Relaxed structures: ScTaO4

In ScTaO4 at 4.5 GPa, every Sc atom was replaced by Al, V or Y. Each began in the structure of ScTaO4, and the atoms and the lattice relaxed at 4.5 GPa within its symmetry.

AlTaO4 (P-4m2), at 4.5 GPa, relaxed in PBEsol (Quantum ESPRESSO):
{"group": "P-4m2", "cell": {"a": 3.368, "c": 5.052}, "sites": [["Al", "1a", 0, 0, 0], ["O", "2g", 0, 0.5, 0.3232], ["O", "2g", 0, 0.5, 0.8249], ["Ta", "1c", 0.5, 0.5, 0.5]]}

VTaO4 (P-4m2), at 4.5 GPa, spin-polarized, relaxed in PBEsol (Quantum ESPRESSO):
{"group": "P-4m2", "cell": {"a": 3.409, "c": 4.944}, "sites": [["O", "2g", 0, 0.5, 0.2993], ["O", "2g", 0, 0.5, 0.7902], ["Ta", "1c", 0.5, 0.5, 0.5], ["V", "1a", 0, 0, 0]]}
